Computed properties of NaCdAs (P-6m2)

This crystal was built from NaBeP (P-6m2) by replacing P by As, then replacing Be by Cd.

How was it computed?
Structure relaxed by r2SCAN in our DFT code. Relaxed separately: PBEsol (VASP), the machine-learned potential PET-MAD-S 1.6 and LDA (our DFT code).

Computing times, on virtual CPUs of a shared Intel Xeon server
Method | k-points | One run
r2SCAN (our DFT code) | 10×10×8 | 2.5 min on 1 CPU
r2SCAN (VASP) | 10×10×8 | not given
PBEsol (VASP) | 10×10×8 | not given
LDA (our DFT code) | 10×10×8 | 40 s on 1 CPU
SCAN (VASP) | 10×10×8 | not given
mBEEF (VASP) | 10×10×8 | not given
HSE06 (our DFT code) | 10×10×8 | 84 s on 6 CPUs
PET-MAD-S 1.6 | n/a | 1 s on 1 CPU
One run is the wall time to compute the 3-atom cell from scratch, at fixed geometry with those k-points, plus any analysis of its bands, orbitals and charges, which differs between methods.

A machine-learned potential finds that this structure, once disturbed, distorts and gains at least 53 meV per atom. The density of states is a broadened average over interpolated bands, and can be 20% or more from the value at the Fermi level itself.

What does the calculation predict?
Property | r2SCAN | PBEsol | PET-MAD-S 1.6 | LDA
Formation energy (eV/atom) | −0.381 | −0.238 | −0.390 | −0.241
Volume per atom (Å³) | 26.41 | 25.99 | 26.23 | 24.73
Bulk modulus (GPa) | n/a | 33 | 35 | 36
Density of states at E_F (states/eV per atom) | 0.07 | 0.09 | n/a | 0.09
Shear modulus (GPa) | n/a | 9 | 8 | 8
Highest phonon at Γ (cm⁻¹) | n/a | 212 | 212 | 219

It has no band gap in r2SCAN, and the states at the Fermi level are mainly As p. It has none in HSE06 either.

What is known of its stability?
At 0 K, PBEsol finds no imaginary vibration at the zone centre, though PET-MAD-S 1.6 finds it unstable, with imaginary vibration in a supercell of 24 atoms (down to 39i cm⁻¹).

Where are the atoms?
The crystal is hexagonal (P-6m2). Its primitive cell in JSON:
{"lattice_angstrom": [[4.4594, 0.0, 0.0], [-2.2297, 3.862, 0.0], [0.0, 0.0, 4.6005]], "species": ["Cd", "Na", "As"], "fractional": [[0.3333, 0.6667, 0.5], [0.0, 0.0, 0.0], [0.6667, 0.3333, 0.5]]}